V3MoGe8 (Immm)

This crystal was derived from MoGe2 (I4/mmm) by replacing 75% of the Mo by V in an ordered pattern.

The geometry is from r2SCAN (VASP, 500 eV cutoff) under symmetry constraints. Values from PBEsol (GPAW) and the machine-learned potential PET-OMAD-S follow a separate relaxation.

Computing times, on virtual CPUs of a shared Intel Xeon server
Method | k-points | One run
r2SCAN (VASP) | 8×8×8 | not given
r2SCAN (GPAW) | 8×8×8 | 8 min on 8 CPUs
PBEsol (GPAW) | 8×8×8 | 2.3 min on 8 CPUs
MS2 (VASP) | 8×8×8 | not given
mBEEF (VASP) | 8×8×8 | not given
PET-OMAD-S | n/a | under 1 s on 1 CPU
One run is the wall time to compute the 12-atom cell from scratch, at fixed geometry with those k-points, plus any analysis of its bands, orbitals and charges, which differs between methods.

The density of states is a broadened average over interpolated bands, and can be 20% or more from the value at the Fermi level itself.

Method | Formation energy (eV/atom) | Volume per atom (Å³) | Bulk modulus (GPa) | Density of states within 0.4 eV of E_F (states/eV per atom)
r2SCAN | −0.093 | 14.62 | n/a | 0.41
PBEsol | −0.245 | 14.47 | n/a | 0.43
PET-OMAD-S | −0.220 | 14.41 | 146 | n/a

It has no band gap in r2SCAN, and the states at the Fermi level are mainly V d.

At 0 K, PET-OMAD-S finds no imaginary vibration in a supercell of 24 atoms.

{"space_group": "Immm (No. 71)", "abc_angstrom": [4.634, 8.178, 9.261], "angles": [90, 90, 90], "sites": [["Ge", "4h", 0, 0.1588, 0.5], ["Ge", "8l", 0, 0.338, 0.2472], ["Ge", "4g", 0, 0.1625, 0], ["V", "4i", 0, 0, 0.2507], ["Mo", "2b", 0.5, 0, 0], ["V", "2d", 0, 0.5, 0]]}